Relaxed structures: AgCuCl2

In AgCuCl2, every Cl atom was replaced by Br or I. Each began in the structure of AgCuCl2, and the atoms and the lattice relaxed within its symmetry.

AgCuCl2 (P-4m2), unstable to distortion according to a learned potential, relaxed in PBE+D3(BJ) (VASP) (doubtful):
{"group": "P-4m2", "cell": {"a": 4.446, "c": 3.938}, "sites": [["Ag", "1b", 0.5, 0.5, 0], ["Cl", "2g", 0, 0.5, 0.6911], ["Cu", "1a", 0, 0, 0]]}

AgCuBr2 (P-4m2), unstable to distortion according to a learned potential, relaxed in PBE+D3(BJ) (VASP):
{"group": "P-4m2", "cell": {"a": 4.036, "c": 5.773}, "sites": [["Ag", "1b", 0.5, 0.5, 0], ["Br", "2g", 0, 0.5, 0.7029], ["Cu", "1a", 0, 0, 0]]}

AgCuBr2 (P-4m2), held on the lattice of AgCuCl2, relaxed in PBE+D3(BJ) (VASP) (doubtful):
{"group": "P-4m2", "cell": {"a": 4.449, "c": 3.929}, "sites": [["Ag", "1b", 0.5, 0.5, 0], ["Br", "2g", 0, 0.5, 0.6597], ["Cu", "1a", 0, 0, 0]]}
